Relaxed structures: BaSi6N8O

Biaxial strain was applied to BaSi6N8O in the (001) plane. Positive strain is tensile. The atoms and the rest of the lattice relaxed, so that the only stress is the imposed one.

BaSi6N8O (Imm2), relaxed in r2SCAN+rVV10+SOC:
{"group": "Imm2", "cell": {"a": 8.1, "b": 9.707, "c": 4.831}, "sites": [["Ba", "2a", 0, 0, 0.9953], ["N", "4c", 0.2263, 0, 0.555], ["N", "4d", 0, 0.3129, 0.1787], ["N", "8e", 0.1752, 0.2781, 0.6861], ["O", "2b", 0, 0.5, 0.6143], ["Si", "4d", 0, 0.3392, 0.5287], ["Si", "8e", 0.1964, 0.341, 0.0249]]}

BaSi6N8O (Imm2), -1.2% biaxial strain in the (001) plane, relaxed in r2SCAN:
{"group": "Imm2", "cell": {"a": 8.023, "b": 9.6, "c": 4.865}, "sites": [["Ba", "2a", 0, 0, 0.9952], ["N", "4c", 0.2243, 0, 0.553], ["N", "4d", 0, 0.3123, 0.1801], ["N", "8e", 0.1754, 0.278, 0.6878], ["O", "2b", 0, 0.5, 0.6124], ["Si", "4d", 0, 0.3383, 0.528], ["Si", "8e", 0.1963, 0.3407, 0.0243]]}

BaSi6N8O (Imm2), -1.2% biaxial strain in the (001) plane, relaxed in PBEsol:
{"group": "Imm2", "cell": {"a": 8.039, "b": 9.612, "c": 4.866}, "sites": [["Ba", "2a", 0, 0, 0.9897], ["N", "4c", 0.2212, 0, 0.5557], ["N", "4d", 0, 0.3129, 0.1789], ["N", "8e", 0.1758, 0.2783, 0.6871], ["O", "2b", 0, 0.5, 0.6202], ["Si", "4d", 0, 0.3385, 0.5279], ["Si", "8e", 0.1966, 0.3413, 0.0238]]}

BaSi6N8O (Imm2), -1.2% biaxial strain in the (001) plane, relaxed in r2SCAN+rVV10+SOC:
{"group": "Imm2", "cell": {"a": 8.003, "b": 9.59, "c": 4.856}, "sites": [["Ba", "2a", 0, 0, 0.9992], ["N", "4c", 0.2222, 0, 0.553], ["N", "4d", 0, 0.3133, 0.1793], ["N", "8e", 0.1759, 0.2785, 0.687], ["O", "2b", 0, 0.5, 0.6155], ["Si", "4d", 0, 0.3386, 0.5278], ["Si", "8e", 0.1968, 0.3411, 0.0238]]}

BaSi6N8O (Imm2), -2.4% biaxial strain in the (001) plane, relaxed in r2SCAN:
{"group": "Imm2", "cell": {"a": 7.926, "b": 9.483, "c": 4.891}, "sites": [["Ba", "2a", 0, 0, 0.9991], ["N", "4c", 0.2196, 0, 0.5505], ["N", "4d", 0, 0.3131, 0.1808], ["N", "8e", 0.1761, 0.2783, 0.6889], ["O", "2b", 0, 0.5, 0.6139], ["Si", "4d", 0, 0.3376, 0.5272], ["Si", "8e", 0.1967, 0.3409, 0.0233]]}

BaSi6N8O (Imm2), -2.4% biaxial strain in the (001) plane, relaxed in PBEsol:
{"group": "Imm2", "cell": {"a": 7.941, "b": 9.495, "c": 4.89}, "sites": [["Ba", "2a", 0, 0, 0.9958], ["N", "4c", 0.2159, 0, 0.553], ["N", "4d", 0, 0.3141, 0.1794], ["N", "8e", 0.1768, 0.2789, 0.6878], ["O", "2b", 0, 0.5, 0.6232], ["Si", "4d", 0, 0.338, 0.5269], ["Si", "8e", 0.1972, 0.3416, 0.0225]]}

BaSi6N8O (Imm2), -2.4% biaxial strain in the (001) plane, relaxed in r2SCAN+rVV10+SOC:
{"group": "Imm2", "cell": {"a": 7.905, "b": 9.474, "c": 4.881}, "sites": [["Ba", "2a", 0, 0, 0.0031], ["N", "4c", 0.2173, 0, 0.5505], ["N", "4d", 0, 0.3143, 0.18], ["N", "8e", 0.1766, 0.2789, 0.688], ["O", "2b", 0, 0.5, 0.6177], ["Si", "4d", 0, 0.338, 0.5269], ["Si", "8e", 0.1972, 0.3413, 0.0227]]}

BaSi6N8O (Imm2), -3.6% biaxial strain in the (001) plane, relaxed in r2SCAN:
{"group": "Imm2", "cell": {"a": 7.828, "b": 9.366, "c": 4.916}, "sites": [["Ba", "2a", 0, 0, 0.003], ["N", "4c", 0.2141, 0, 0.5472], ["N", "4d", 0, 0.3146, 0.1815], ["N", "8e", 0.1769, 0.2786, 0.69], ["O", "2b", 0, 0.5, 0.6166], ["Si", "4d", 0, 0.337, 0.5265], ["Si", "8e", 0.1973, 0.3413, 0.0221]]}

BaSi6N8O (Imm2), -3.6% biaxial strain in the (001) plane, relaxed in PBEsol:
{"group": "Imm2", "cell": {"a": 7.844, "b": 9.379, "c": 4.913}, "sites": [["Ba", "2a", 0, 0, 0.0018], ["N", "4c", 0.2091, 0, 0.549], ["N", "4d", 0, 0.3171, 0.18], ["N", "8e", 0.1779, 0.2794, 0.6883], ["O", "2b", 0, 0.5, 0.6291], ["Si", "4d", 0, 0.3378, 0.5263], ["Si", "8e", 0.198, 0.3424, 0.0209]]}

BaSi6N8O (Imm2), -3.6% biaxial strain in the (001) plane, relaxed in r2SCAN+rVV10+SOC:
{"group": "Imm2", "cell": {"a": 7.808, "b": 9.357, "c": 4.907}, "sites": [["Ba", "2a", 0, 0, 0.0065], ["N", "4c", 0.2117, 0, 0.547], ["N", "4d", 0, 0.3161, 0.1809], ["N", "8e", 0.1775, 0.2792, 0.6891], ["O", "2b", 0, 0.5, 0.6211], ["Si", "4d", 0, 0.3375, 0.5263], ["Si", "8e", 0.1978, 0.3418, 0.0215]]}

BaSi6N8O (Imm2), -3.6% biaxial strain in the (001) plane, other dimensions held, relaxed in r2SCAN:
{"group": "Imm2", "cell": {"a": 7.828, "b": 9.366, "c": 4.841}, "sites": [["Ba", "2a", 0, 0, 0.0101], ["N", "4c", 0.2109, 0, 0.5498], ["N", "4d", 0, 0.3177, 0.1785], ["N", "8e", 0.178, 0.28, 0.6864], ["O", "2b", 0, 0.5, 0.628], ["Si", "4d", 0, 0.3384, 0.5265], ["Si", "8e", 0.1982, 0.3424, 0.0213]]}

BaSi6N8O (Imm2), -3.6% biaxial strain in the (001) plane, other dimensions held, relaxed in PBEsol:
{"group": "Imm2", "cell": {"a": 7.844, "b": 9.379, "c": 4.84}, "sites": [["Ba", "2a", 0, 0, 0.011], ["N", "4c", 0.2063, 0, 0.5524], ["N", "4d", 0, 0.3195, 0.1768], ["N", "8e", 0.1793, 0.2812, 0.6842], ["O", "2b", 0, 0.5, 0.6401], ["Si", "4d", 0, 0.3392, 0.5262], ["Si", "8e", 0.1989, 0.3435, 0.02]]}

BaSi6N8O (Imm2), -3.6% biaxial strain in the (001) plane, other dimensions held, relaxed in r2SCAN+rVV10+SOC:
{"group": "Imm2", "cell": {"a": 7.808, "b": 9.357, "c": 4.831}, "sites": [["Ba", "2a", 0, 0, 0.0133], ["N", "4c", 0.2088, 0, 0.5501], ["N", "4d", 0, 0.3188, 0.1778], ["N", "8e", 0.1786, 0.2806, 0.6854], ["O", "2b", 0, 0.5, 0.6323], ["Si", "4d", 0, 0.3389, 0.5263], ["Si", "8e", 0.1987, 0.3429, 0.0207]]}
